Relaxed structures: Sr3Cu2Fe2O5S2

Biaxial strain was applied to Sr3Cu2Fe2O5S2 in the (001) plane. Positive strain is tensile. The atoms and the rest of the lattice relaxed, so that the only stress is the imposed one.

Sr3Cu2Fe2O5S2 (I4/mmm), spin-polarized, relaxed in r2SCAN (VASP):
{"group": "I4/mmm", "cell": {"a": 3.913, "c": 26.469}, "sites": [["Cu", "4d", 0, 0.5, 0.25], ["Fe", "4e", 0, 0, 0.4279], ["O", "2b", 0, 0, 0.5], ["O", "8g", 0, 0.5, 0.0814], ["S", "4e", 0, 0, 0.3026], ["Sr", "2a", 0, 0, 0], ["Sr", "4e", 0, 0, 0.1416]]}

Sr3Cu2Fe2O5S2 (I4/mmm), spin-polarized, relaxed in PBEsol (VASP):
{"group": "I4/mmm", "cell": {"a": 3.844, "c": 26.077}, "sites": [["Cu", "4d", 0, 0.5, 0.25], ["Fe", "4e", 0, 0, 0.4277], ["O", "2b", 0, 0, 0.5], ["O", "8g", 0, 0.5, 0.0796], ["S", "4e", 0, 0, 0.3034], ["Sr", "2a", 0, 0, 0], ["Sr", "4e", 0, 0, 0.141]]}

Sr3Cu2Fe2O5S2 (I4/mmm), -2% biaxial strain in the (001) plane, spin-polarized, relaxed in r2SCAN (VASP):
{"group": "I4/mmm", "cell": {"a": 3.835, "c": 26.946}, "sites": [["Cu", "4d", 0, 0.5, 0.25], ["Fe", "4e", 0, 0, 0.4285], ["O", "2b", 0, 0, 0.5], ["O", "8g", 0, 0.5, 0.0806], ["S", "4e", 0, 0, 0.3031], ["Sr", "2a", 0, 0, 0], ["Sr", "4e", 0, 0, 0.1413]]}

Sr3Cu2Fe2O5S2 (I4/mmm), -2% biaxial strain in the (001) plane, spin-polarized, relaxed in PBEsol (VASP):
{"group": "I4/mmm", "cell": {"a": 3.767, "c": 26.647}, "sites": [["Cu", "4d", 0, 0.5, 0.25], ["Fe", "4e", 0, 0, 0.4285], ["O", "2b", 0, 0, 0.5], ["O", "8g", 0, 0.5, 0.0793], ["S", "4e", 0, 0, 0.3037], ["Sr", "2a", 0, 0, 0], ["Sr", "4e", 0, 0, 0.1409]]}

Sr3Cu2Fe2O5S2 (I4/mmm), -1% biaxial strain in the (001) plane, spin-polarized, relaxed in r2SCAN (VASP):
{"group": "I4/mmm", "cell": {"a": 3.874, "c": 26.731}, "sites": [["Cu", "4d", 0, 0.5, 0.25], ["Fe", "4e", 0, 0, 0.4283], ["O", "2b", 0, 0, 0.5], ["O", "8g", 0, 0.5, 0.0813], ["S", "4e", 0, 0, 0.3028], ["Sr", "2a", 0, 0, 0], ["Sr", "4e", 0, 0, 0.1416]]}

Sr3Cu2Fe2O5S2 (I4/mmm), -1% biaxial strain in the (001) plane, spin-polarized, relaxed in PBEsol (VASP):
{"group": "I4/mmm", "cell": {"a": 3.806, "c": 26.356}, "sites": [["Cu", "4d", 0, 0.5, 0.25], ["Fe", "4e", 0, 0, 0.4281], ["O", "2b", 0, 0, 0.5], ["O", "8g", 0, 0.5, 0.0794], ["S", "4e", 0, 0, 0.3035], ["Sr", "2a", 0, 0, 0], ["Sr", "4e", 0, 0, 0.141]]}

Sr3Cu2Fe2O5S2 (I4/mmm), +1% biaxial strain in the (001) plane, spin-polarized, relaxed in r2SCAN (VASP):
{"group": "I4/mmm", "cell": {"a": 3.952, "c": 26.213}, "sites": [["Cu", "4d", 0, 0.5, 0.25], ["Fe", "4e", 0, 0, 0.4274], ["O", "2b", 0, 0, 0.5], ["O", "8g", 0, 0.5, 0.0815], ["S", "4e", 0, 0, 0.3024], ["Sr", "2a", 0, 0, 0], ["Sr", "4e", 0, 0, 0.1416]]}

Sr3Cu2Fe2O5S2 (I4/mmm), +1% biaxial strain in the (001) plane, spin-polarized, relaxed in PBEsol (VASP):
{"group": "I4/mmm", "cell": {"a": 3.883, "c": 25.809}, "sites": [["Cu", "4d", 0, 0.5, 0.25], ["Fe", "4e", 0, 0, 0.4272], ["O", "2b", 0, 0, 0.5], ["O", "8g", 0, 0.5, 0.0798], ["S", "4e", 0, 0, 0.3032], ["Sr", "2a", 0, 0, 0], ["Sr", "4e", 0, 0, 0.1411]]}

Sr3Cu2Fe2O5S2 (I4/mmm), +2% biaxial strain in the (001) plane, spin-polarized, relaxed in r2SCAN (VASP):
{"group": "I4/mmm", "cell": {"a": 3.991, "c": 25.962}, "sites": [["Cu", "4d", 0, 0.5, 0.25], ["Fe", "4e", 0, 0, 0.4269], ["O", "2b", 0, 0, 0.5], ["O", "8g", 0, 0.5, 0.0817], ["S", "4e", 0, 0, 0.3021], ["Sr", "2a", 0, 0, 0], ["Sr", "4e", 0, 0, 0.1416]]}

Sr3Cu2Fe2O5S2 (I4/mmm), +2% biaxial strain in the (001) plane, spin-polarized, relaxed in PBEsol (VASP):
{"group": "I4/mmm", "cell": {"a": 3.921, "c": 25.544}, "sites": [["Cu", "4d", 0, 0.5, 0.25], ["Fe", "4e", 0, 0, 0.4267], ["O", "2b", 0, 0, 0.5], ["O", "8g", 0, 0.5, 0.08], ["S", "4e", 0, 0, 0.303], ["Sr", "2a", 0, 0, 0], ["Sr", "4e", 0, 0, 0.1412]]}

Sr3Cu2Fe2O5S2 (I4/mmm), +2% biaxial strain in the (001) plane, other dimensions held, spin-polarized, relaxed in r2SCAN (VASP):
{"group": "I4/mmm", "cell": {"a": 3.991, "c": 26.467}, "sites": [["Cu", "4d", 0, 0.5, 0.25], ["Fe", "4e", 0, 0, 0.4279], ["O", "2b", 0, 0, 0.5], ["O", "8g", 0, 0.5, 0.0812], ["S", "4e", 0, 0, 0.3018], ["Sr", "2a", 0, 0, 0], ["Sr", "4e", 0, 0, 0.1407]]}

Sr3Cu2Fe2O5S2 (I4/mmm), +2% biaxial strain in the (001) plane, other dimensions held, spin-polarized, relaxed in PBEsol (VASP):
{"group": "I4/mmm", "cell": {"a": 3.921, "c": 26.077}, "sites": [["Cu", "4d", 0, 0.5, 0.25], ["Fe", "4e", 0, 0, 0.4276], ["O", "2b", 0, 0, 0.5], ["O", "8g", 0, 0.5, 0.0796], ["S", "4e", 0, 0, 0.3026], ["Sr", "2a", 0, 0, 0], ["Sr", "4e", 0, 0, 0.1404]]}
